Orthorhombic NbMo2Ru from first principles

NbMo2Ru was built from NbMo2Ir (Ama2; itself made from Mo3Ir by substitution) by replacing Ir by Ru.

Our DFT code relaxed the cell in PBEsol, with our DFT code's soft PAW datasets, plane waves to 420 eV, Gaussian smearing of 0.1 eV. A copy was also relaxed with the hybrid HSE06 (our DFT code) and the machine-learned potential PET-OMAD-S.

Computing times, on virtual CPUs of a shared AMD EPYC server
Method | k-points | One run
PBEsol (our DFT code) | 8×8×8 | 72 s on 1 CPU
r2SCAN (our DFT code) | 8×8×8 | 1.9 min on 1 CPU
MS-PBEl (VASP) | 8×8×8 | not given
HSE06 (our DFT code) | 7×7×7 | 70 s on 8 CPUs
PET-OMAD-S | n/a | under 1 s on 1 CPU
One run is the wall time to compute the 8-atom cell from scratch, at fixed geometry with those k-points, plus any analysis of its bands, orbitals and charges, which differs between methods.

HSE06 tends to make a metal's bands too wide and its moments too large, so a GGA is often nearer to measurement. The density of states is a broadened average over interpolated bands, and can be 20% or more from the value at the Fermi level itself.

The crystal is orthorhombic (Ama2). Its primitive cell in JSON:
{"lattice_angstrom": [[4.9925, 0.0, 0.0], [0.0, 3.5287, 3.5181], [0.0, -3.5287, 3.5181]], "species": ["Nb", "Nb", "Mo", "Mo", "Mo", "Mo", "Ru", "Ru"], "fractional": [[0.75, 0.9984, 0.2505], [0.25, 0.2505, 0.9984], [0.75, 0.9978, 0.7501], [0.25, 0.7501, 0.9978], [0.0, 0.5018, 0.5018], [0.5, 0.5018, 0.5018], [0.25, 0.002, 0.4975], [0.75, 0.4975, 0.002]]}

At 0 K, PBEsol finds no imaginary vibration in a supercell of 64 atoms.

Property | Method and value
Formation energy (eV/atom) | PBEsol gives −0.053, HSE06 gives −0.070, PET-OMAD-S gives −0.044
Volume per atom (Å³) | PBEsol gives 15.49, HSE06 gives 15.56, PET-OMAD-S gives 15.52
Bulk modulus (GPa) | PBEsol gives 268, PET-OMAD-S gives 239
Density of states at E_F (states/eV per atom) | PBEsol gives 0.95, HSE06 gives 0.73
Shear modulus (GPa) | PBEsol gives 110, PET-OMAD-S gives 87

It has no band gap in PBEsol, and the states at the Fermi level are mainly Mo d and Ru d. It has none in HSE06 either.